Relaxed structures: CaAu2AgAl2

Films of CaAu2AgAl2 were cut with (10-10) or (11-20) faces. Each has the bulk's composition, and bare surfaces. The in-plane lattice was held at the bulk's, and all atoms relaxed.

The (10-10) surface of CaAu2AgAl2 (P-3m1), 7.7 Å film, relaxed in r2SCAN:
12
Lattice="4.4166 0 0 0 7.0149 0 0 0 19.3941" pbc="T T F"
Al 0 4.433 6.618
Au 0 1.84 6.71
Ag 2.208 3.51 7.631
Ca 2.208 6.98 7.806
Al 0 2.37 9.132
Au 0 5.089 9.105
Au 2.208 1.926 10.289
Al 2.208 4.645 10.262
Ca 0 0.035 11.588
Ag 0 3.505 11.763
Au 2.208 5.175 12.684
Al 2.208 2.582 12.776

The (10-10) surface of CaAu2AgAl2 (P-3m1), 7.7 Å film, relaxed in PBEsol:
12
Lattice="4.4299 0 0 0 6.7275 0 0 0 19.3941" pbc="T T F"
Al 0 4.323 6.623
Au 0 1.749 6.671
Ag 2.215 3.373 7.648
Ca 2.215 6.683 7.725
Al 0 2.224 9.113
Au 0 4.927 9.13
Au 2.215 1.801 10.264
Al 2.215 4.503 10.281
Ca 0 0.044 11.669
Ag 0 3.355 11.746
Au 2.215 4.978 12.723
Al 2.215 2.405 12.771
